Relaxed structures: IrCuAl2

In strained IrCuAl2, one Al atom in 16 (12-fold site) was replaced by Cd or In. All runs used one cell of 32 atoms, in which the atoms and the lattice normal to the strained plane relaxed.

IrCuAl2 (Cmme), under +1.2% of biaxial strain in the (010) plane (on the ordered crystal's own axes), relaxed in PBEsol (VASP):
{"group": "Cmme", "cell": {"a": 5.127, "b": 7.99, "c": 5.263}, "sites": [["Al", "4b", 0.25, 0, 0.5], ["Al", "4g", 0, 0.25, 0.8275], ["Cu", "4a", 0.25, 0, 0], ["Ir", "4g", 0, 0.25, 0.318]]}

Cd substituting for Al (12-fold site) in IrCuAl2 (Cmme), under +1.2% of biaxial strain in the (010) plane (on the ordered crystal's own axes), 1 in 16, relaxed in PBEsol (VASP):
{"group": "F222", "cell": {"a": 10.254, "b": 10.526, "c": 16.179}, "sites": [["Al", "4d", 0.25, 0.25, 0.75], ["Al", "8f", 0, 0.247, 0], ["Al", "8h", 0.25, 0.25, 0.0002], ["Al", "8j", 0.0008, 0.25, 0.75], ["Al", "16k", 0.1261, 0.0853, 0.6238], ["Al", "16k", 0.127, 0.0866, 0.1249], ["Cd", "4c", 0.25, 0.25, 0.25], ["Cu", "4a", 0, 0, 0], ["Cu", "4b", 0, 0, 0.5], ["Cu", "8e", 0.2486, 0, 0], ["Cu", "8g", 0, 0, 0.2501], ["Cu", "8i", 0.25, 0.0059, 0.75], ["Ir", "16k", 0.1163, 0.157, 0.3809], ["Ir", "16k", 0.1253, 0.1588, 0.8744]]}

In substituting for Al (12-fold site) in IrCuAl2 (Cmme), under +1.2% of biaxial strain in the (010) plane (on the ordered crystal's own axes), 1 in 16, relaxed in PBEsol (VASP):
{"group": "F222", "cell": {"a": 10.254, "b": 10.526, "c": 16.152}, "sites": [["Al", "4d", 0.25, 0.25, 0.75], ["Al", "8f", 0, 0.2479, 0], ["Al", "8h", 0.25, 0.25, 0.0002], ["Al", "8j", 0.0041, 0.25, 0.75], ["Al", "16k", 0.1252, 0.0856, 0.1237], ["Al", "16k", 0.126, 0.0859, 0.6239], ["Cu", "4a", 0, 0, 0], ["Cu", "4b", 0, 0, 0.5], ["Cu", "8e", 0.2494, 0, 0], ["Cu", "8g", 0, 0, 0.25], ["Cu", "8i", 0.25, 0.0064, 0.75], ["In", "4c", 0.25, 0.25, 0.25], ["Ir", "16k", 0.1176, 0.157, 0.3793], ["Ir", "16k", 0.1252, 0.1586, 0.8747]]}
